Relaxed structures: Sn3S4Se2

Sheets with different numbers of (0001) layers were taken from layered Sn3S4Se2, stacked as in the bulk. Each sheet stands free in vacuum, and its atoms and in-plane lattice relaxed.

Sn3S4Se2 (R3), relaxed in rVV10 (our DFT code):
{"group": "R3", "cell": {"a": 6.589, "c": 17.771}, "sites": [["S", "3a", 0, 0, 0.7476], ["S", "9b", 0.0005, 0.6682, 0.9148], ["Se", "3a", 0, 0, 0.0902], ["Se", "3a", 0, 0, 0.4233], ["Sn", "9b", 0, 0.3294, 0.6648]]}

Sn3S4Se2 (R3), relaxed in r2SCAN+D3(BJ) (our DFT code):
{"group": "R3", "cell": {"a": 6.432, "c": 18.179}, "sites": [["S", "3a", 0, 0, 0.7443], ["S", "9b", 0.0006, 0.6658, 0.5851], ["Se", "3a", 0, 0, 0.0862], ["Se", "3a", 0, 0, 0.4195], ["Sn", "9b", 0, 0.33, 0.6649]]}

Sn3S4Se2 (R3), relaxed in LDA (SIESTA) (doubtful: it relaxed to a cell whose proportions differ from the given one's by over 8%):
{"group": "R3", "cell": {"a": 6.455, "c": 17.021}, "sites": [["S", "3a", 0, 0, 0.2492], ["S", "9b", 0.0024, 0.6678, 0.7549], ["Se", "3a", 0, 0, 0.5737], ["Se", "3a", 0, 0, 0.9068], ["Sn", "9b", 0.0001, 0.3294, 0.3352]]}

A sheet of Sn3S4Se2 (R3), 1 layer, relaxed in HSE06+D3 (VASP):
9
Lattice="6.4105 0 0 -3.2052 5.5516 0 0 0 16.1176" pbc="T T F"
S 1.061 1.851 6.541
S -2.133 3.708 6.541
S 1.072 5.545 6.541
Sn 2.147 0.018 7.98
Sn 5.322 1.851 7.98
Sn 2.147 3.684 7.98
S 3.205 1.851 9.414
Se 0 0 9.576
Se 0 3.701 9.576

A sheet of Sn3S4Se2 (R3), 1 layer, relaxed in rVV10 (our DFT code):
9
Lattice="6.5517 0 0 -3.2758 5.6739 0 0 0 16.1176" pbc="T T F"
S 1.085 1.891 6.497
S -2.181 3.788 6.497
S 1.095 5.668 6.497
Sn 2.195 0.02 7.978
Sn 5.437 1.891 7.978
Sn 2.195 3.763 7.978
S 3.276 1.891 9.455
Se 0 0 9.624
Se 0 3.783 9.624

A sheet of Sn3S4Se2 (R3), 1 layer, relaxed in r2SCAN+D3(BJ) (our DFT code):
9
Lattice="6.4274 0 0 -3.2137 5.5663 0 0 0 16.1176" pbc="T T F"
S 1.064 1.855 6.529
S -2.139 3.717 6.529
S 1.075 5.56 6.529
Sn 2.153 0.017 7.98
Sn 5.336 1.855 7.98
Sn 2.153 3.693 7.98
S 3.214 1.855 9.426
Se 0 0 9.587
Se 0 3.711 9.587

A sheet of Sn3S4Se2 (R3), 1 layer, relaxed in LDA (SIESTA):
9
Lattice="6.4009 0 0 -3.2005 5.5434 0 0 0 16.1176" pbc="T T F"
S 1.057 1.848 6.509
S -2.129 3.704 6.509
S 1.072 5.535 6.509
Sn 2.144 0.018 7.98
Sn 5.313 1.848 7.98
Sn 2.144 3.677 7.98
S 3.2 1.848 9.447
Se 0 0 9.607
Se 0 3.696 9.607

A sheet of Sn3S4Se2 (R3), 2 layers, relaxed in HSE06+D3 (VASP):
18
Lattice="6.4117 0 0 -3.2058 5.5527 0 0 0 22.0414" pbc="T T F"
S 1.062 1.851 6.391
S -2.134 3.708 6.391
S 1.072 5.547 6.391
Sn 2.148 0.018 7.83
Sn 5.322 1.851 7.83
Sn 2.148 3.683 7.83
S 3.206 1.851 9.265
Se 0 0 9.422
Se 0 3.702 9.422
S 4.277 0.009 12.617
S 1.075 1.844 12.617
S 4.265 3.7 12.617
Sn -1.059 1.868 14.054
Sn 2.117 3.702 14.054
Sn -1.058 5.535 14.054
S 0 3.702 15.487
Se 0 0 15.649
Se 3.206 1.851 15.651

A sheet of Sn3S4Se2 (R3), 2 layers, relaxed in rVV10 (our DFT code):
18
Lattice="6.5704 0 0 -3.2852 5.6901 0 0 0 22.0414" pbc="T T F"
S 1.09 1.897 6.494
S -2.188 3.797 6.494
S 1.097 5.686 6.494
Sn 2.203 0.022 7.972
Sn 5.449 1.897 7.972
Sn 2.203 3.771 7.972
S 3.285 1.897 9.451
Se 0 0 9.612
Se 0 3.793 9.614
S 4.381 0.011 12.428
S 1.104 1.891 12.428
S 4.371 3.788 12.428
Sn -1.084 1.917 13.909
Sn 2.168 3.793 13.909
Sn -1.083 5.671 13.909
S 0 3.793 15.38
Se 0 0 15.55
Se 3.285 1.897 15.555

A sheet of Sn3S4Se2 (R3), 2 layers, relaxed in r2SCAN+D3(BJ) (our DFT code):
18
Lattice="6.4299 0 0 -3.2149 5.5684 0 0 0 22.0414" pbc="T T F"
S 1.065 1.856 6.455
S -2.14 3.718 6.455
S 1.075 5.563 6.455
Sn 2.154 0.019 7.905
Sn 5.336 1.856 7.905
Sn 2.154 3.693 7.905
S 3.215 1.856 9.355
Se 0 0 9.507
Se 0 3.712 9.508
S 4.289 0.01 12.53
S 1.079 1.85 12.53
S 4.277 3.709 12.53
Sn -1.062 1.874 13.979
Sn 2.123 3.712 13.979
Sn -1.061 5.551 13.979
S 0 3.712 15.423
Se 0 0 15.584
Se 3.215 1.856 15.587

A sheet of Sn3S4Se2 (R3), 2 layers, relaxed in LDA (SIESTA):
18
Lattice="6.4317 0 0 -3.2158 5.57 0 0 0 22.0414" pbc="T T F"
S 1.064 1.857 6.656
S -2.14 3.72 6.656
S 1.076 5.563 6.656
Sn 2.157 0.023 8.121
Sn 5.334 1.857 8.121
Sn 2.157 3.691 8.121
S 3.216 1.857 9.595
Se 0 0 9.742
Se 0 3.713 9.745
S 4.288 0.015 12.291
S 1.085 1.848 12.291
S 4.274 3.706 12.291
Sn -1.061 1.875 13.764
Sn 2.122 3.713 13.764
Sn -1.061 5.551 13.764
S 0 3.713 15.222
Se 0 0 15.382
Se 3.216 1.857 15.388

A sheet of Sn3S4Se2 (R3), 3 layers, relaxed in HSE06+D3 (VASP):
27
Lattice="6.4108 0 0 -3.2054 5.5519 0 0 0 27.9652" pbc="T T F"
S 1.062 1.851 6.241
S -2.133 3.707 6.241
S 1.072 5.546 6.241
Sn 2.148 0.019 7.68
Sn 5.321 1.851 7.68
Sn 2.148 3.683 7.68
S 3.205 1.851 9.115
Se 0 0 9.272
Se 0 3.701 9.272
S 4.276 0.008 12.468
S 1.074 1.845 12.468
S 4.266 3.699 12.468
Sn -1.058 1.869 13.904
Sn 2.116 3.701 13.904
Sn -1.058 5.534 13.904
S 0 3.701 15.339
Se 0 0 15.496
Se 3.205 1.851 15.497
S 1.071 1.859 18.69
S -2.131 3.694 18.69
S 1.059 5.55 18.69
Sn 2.117 0 20.127
Sn -1.058 1.833 20.127
Sn 2.147 3.719 20.127
S 0 0 21.56
Se 3.205 1.851 21.722
Se 0 3.701 21.724

A sheet of Sn3S4Se2 (R3), 3 layers, relaxed in rVV10 (our DFT code):
27
Lattice="6.575 0 0 -3.2875 5.6941 0 0 0 27.9652" pbc="T T F"
S 1.091 1.898 6.482
S -2.19 3.8 6.482
S 1.098 5.69 6.482
Sn 2.205 0.022 7.959
Sn 5.453 1.898 7.959
Sn 2.204 3.773 7.959
S 3.287 1.898 9.438
Se 0 0 9.599
Se 0 3.796 9.599
S 4.383 0.01 12.421
S 1.104 1.894 12.421
S 4.375 3.791 12.421
Sn -1.083 1.92 13.902
Sn 2.166 3.796 13.902
Sn -1.083 5.672 13.902
S 0 3.796 15.377
Se 0 0 15.54
Se 3.287 1.898 15.543
S 1.096 1.909 18.367
S -2.182 3.791 18.367
S 1.086 5.689 18.367
Sn -1.083 1.879 19.848
Sn 2.202 3.816 19.848
Sn -1.119 5.693 19.848
S 0 0 21.318
Se 3.287 1.898 21.487
Se 0 3.796 21.493

A sheet of Sn3S4Se2 (R3), 3 layers, relaxed in r2SCAN+D3(BJ) (our DFT code):
27
Lattice="6.4333 0 0 -3.2167 5.5714 0 0 0 27.9652" pbc="T T F"
S 1.066 1.857 6.425
S -2.141 3.72 6.425
S 1.075 5.566 6.425
Sn 2.156 0.019 7.874
Sn 5.339 1.857 7.874
Sn 2.155 3.695 7.874
S 3.217 1.857 9.323
Se 0 0 9.475
Se 0 3.714 9.475
S 4.29 0.009 12.456
S 1.079 1.852 12.456
S 4.281 3.711 12.456
Sn -1.061 1.876 13.904
Sn 2.123 3.714 13.904
Sn -1.061 5.553 13.904
S 0 3.714 15.351
Se 0 0 15.504
Se 3.217 1.857 15.506
S 1.074 1.867 18.486
S -2.137 3.708 18.486
S 1.063 5.568 18.486
Sn 2.124 0 19.934
Sn -1.062 1.84 19.934
Sn 2.154 3.732 19.934
S 0 0 21.377
Se 3.217 1.857 21.538
Se 0 3.714 21.541

A sheet of Sn3S4Se2 (R3), 3 layers, relaxed in LDA (SIESTA):
27
Lattice="6.4392 0 0 -3.2196 5.5765 0 0 0 27.9652" pbc="T T F"
S 1.065 1.859 6.776
S -2.143 3.725 6.776
S 1.077 5.57 6.776
Sn 2.16 0.022 8.24
Sn 5.34 1.859 8.24
Sn 2.159 3.695 8.24
S 3.22 1.859 9.711
Se 0 0 9.86
Se 0 3.718 9.862
S 4.293 0.014 12.433
S 1.085 1.852 12.433
S 4.281 3.711 12.433
Sn -1.06 1.881 13.904
Sn 2.12 3.718 13.904
Sn -1.061 5.554 13.904
S 0 3.718 15.373
Se 0 0 15.524
Se 3.22 1.859 15.526
S 1.074 1.874 18.099
S -2.134 3.71 18.099
S 1.06 5.57 18.099
Sn 2.125 0 19.57
Sn -1.062 1.84 19.57
Sn 2.157 3.737 19.57
S 0 0 21.027
Se 3.22 1.859 21.187
Se 0 3.718 21.193
